Crystal record: Eu2Cu5Si8 (P-3m1)

The starting structure is that of Gd2Fe5Si8 (P-3m1), with Gd replaced by Eu, and Fe replaced by Cu.

Method
VASP relaxed the atoms and the lattice in PBE+U, with PBE PAW potentials (Si, Cu, Eu), a 520 eV cutoff, Gaussian smearing of 0.1 eV, U = 6 eV on Eu f and 8×8×2 k-points along the computed cell's own vectors. The spins are collinear and spin–orbit coupling is left out, so no moment has an orbital part. An atom's moment is the part within a sphere round it, so the atoms' moments needn't add up to the cell's. In a test, a search of spin orders like the one below ended with antiparallel spins for three in four known antiferromagnets, and with parallel ones for seven in eight ferromagnets.

Computing times, on virtual CPUs of a shared Intel Xeon server
Method | k-points | Work | Runs | Total CPU time
PBE+U (VASP) | 8×8×2 | 1 cell of 15 atoms, relaxed | 5 | 5.2 h
A total includes any relaxation, mostly from another method's geometry, and further runs for band edges, spin states, other properties or references, whose cells and meshes can differ.

A machine-learned potential finds that the relaxed structure, once disturbed, distorts and gains about 38 meV per atom or more. The PBE+U formation energy is against the pure elements, each relaxed by the same method, and has no fitted corrections. In a test on known compounds, such values lay typically 0.05 eV per atom from measured enthalpies, and over 0.18 in one case of ten. It doesn't show whether the crystal is stable against other compounds.

Results
Net spin moment of the 15-atom cell: PBE+U gives 14.21 μB
Formation energy: PBE+U gives −0.032 eV/atom
Volume: PBE+U gives 17.10 Å³ per atom

In PBE+U the state given has parallel spins, and no gap or one of under 0.1 eV. Its spins started with sizes of 7 μB on Eu. The crystal was first relaxed from a start with parallel spins, and one other pattern of signs was then tried at that geometry. The first state is the one given. The other had antiparallel spins that cancel, and lay 1 meV per atom of Eu above it. So small a difference leaves the true order open. The relaxation kept the symmetry of the atoms and their starting spins. Any distortions of under 0.02 Å were then averaged out.

Structure
The crystal is trigonal (P-3m1). Its 15-atom cell in POSCAR format:
Eu2Cu5Si8
1.0
4.0865 0 0
-2.0433 3.539 0
0 0 17.7387
Si Cu Eu
8 5 2
Direct
0.3333 0.6667 0.439
0.6667 0.3333 0.561
0.6667 0.3333 0.9531
0.3333 0.6667 0.0469
0 0 0.6401
0 0 0.3599
0 0 0.1255
0 0 0.8745
0.3333 0.6667 0.6316
0.6667 0.3333 0.3684
0.6667 0.3333 0.0913
0.3333 0.6667 0.9087
0 0 0.5
0.3333 0.6667 0.2389
0.6667 0.3333 0.7611

Spin moments in μB, in the same order of atoms:
PBE+U: 0.01 0.01 0.00 0.00 −0.01 −0.01 −0.01 −0.01 0.00 0.00 −0.01 −0.01 0.00 6.71 6.71